Relaxed structures: Ge3Si2C3

In Ge3Si2C3, every Ge atom was replaced by Sn or Pb. Each began in the structure of Ge3Si2C3, and the atoms and the lattice relaxed within its symmetry.

Ge3Si2C3 (P3m1), unstable to distortion according to a learned potential, relaxed in rev-vdW-DF2 (VASP):
{"group": "P3m1", "cell": {"a": 3.082, "c": 14.089}, "sites": [["C", "1a", 0, 0, 0.4694], ["C", "1a", 0, 0, 0.5771], ["C", "1a", 0, 0, 0.8511], ["Ge", "1a", 0, 0, 0.9987], ["Ge", "1b", "1/3", "2/3", 0.2396], ["Ge", "1c", "2/3", "1/3", 0.6376], ["Si", "1b", "1/3", "2/3", 0.4158], ["Si", "1c", "2/3", "1/3", 0.8107]]}

Sn3Si2C3 (P3m1), unstable to distortion according to a learned potential, relaxed in rev-vdW-DF2 (VASP):
{"group": "P3m1", "cell": {"a": 3.215, "c": 14.956}, "sites": [["C", "1a", 0, 0, 0.4656], ["C", "1a", 0, 0, 0.5649], ["C", "1a", 0, 0, 0.8495], ["Si", "1b", "1/3", "2/3", 0.4162], ["Si", "1c", "2/3", "1/3", 0.8187], ["Sn", "1a", 0, 0, 0.009], ["Sn", "1b", "1/3", "2/3", 0.2368], ["Sn", "1c", "2/3", "1/3", 0.6393]]}

Pb3Si2C3 (P3m1), held on the lattice of Ge3Si2C3, relaxed in rev-vdW-DF2 (VASP):
{"group": "P3m1", "cell": {"a": 3.082, "c": 14.093}, "sites": [["C", "1a", 0, 0, 0.4547], ["C", "1a", 0, 0, 0.5562], ["C", "1a", 0, 0, 0.8545], ["Pb", "1a", 0, 0, 0.0262], ["Pb", "1b", "1/3", "2/3", 0.224], ["Pb", "1c", "2/3", "1/3", 0.6472], ["Si", "1b", "1/3", "2/3", 0.4061], ["Si", "1c", "2/3", "1/3", 0.8311]]}
